Computed properties of WPt (P4/nmm)

This crystal was modelled from WAg (Cmme; itself made from W by substitution) by replacing Ag by Pt.

Structure relaxed by LDA in the program Quantum ESPRESSO. Relaxed separately: the machine-learned potential PET-OMat-S.

Computing times, on virtual CPUs of a shared server
Method | k-points | One run
LDA (Quantum ESPRESSO) | 15×15×4 | 2.1 min on 4 CPUs
r2SCAN+rVV10 (VASP) | 15×15×4 | not given
PET-OMat-S | n/a | under 1 s on 1 CPU
One run is the wall time to compute the 4-atom cell from scratch, at fixed geometry with those k-points, plus any analysis of its bands, orbitals and charges, which differs between methods.

The cell's proportions changed by 40% as it relaxed. The density of states is a broadened average over interpolated bands, and can be 20% or more from the value at the Fermi level itself. The Fermi velocity is from interpolated bands, which at times puts it 10 to 20% too low.

The crystal is tetragonal (P4/nmm). Its primitive cell in POSCAR format:
WPt
1.0
1.9225 -1.9226 0
1.9225 1.9226 0
0 0 8.1259
Pt W
2 2
Direct
0.25 0.75 0.3666
0.75 0.25 0.6334
0.25 0.75 0.8659
0.75 0.25 0.1341

At 0 K, LDA in the program VASP finds no imaginary vibration at the zone centre.

Property | LDA | PET-OMat-S
Formation energy (eV/atom) | −0.222 | −0.201
Volume per atom (Å³) | 15.02 | 15.79
Bulk modulus (GPa) | n/a | 252
Density of states at E_F (states/eV per atom) | 0.52 | n/a
Shear modulus (GPa) | n/a | 85
Debye temperature from elasticity (K) | n/a | 276
Highest phonon at Γ (cm⁻¹) | n/a | 197
Mean Fermi velocity (10⁵ m/s) | 5.9 | n/a

It has no band gap in LDA, and the states at the Fermi level are mainly W d and Pt d. Local-orbital PBEsol in the program CP2K disagrees on the shear modulus, giving 107 GPa. The force field EAM has no result, as it relaxes the crystal to another structure.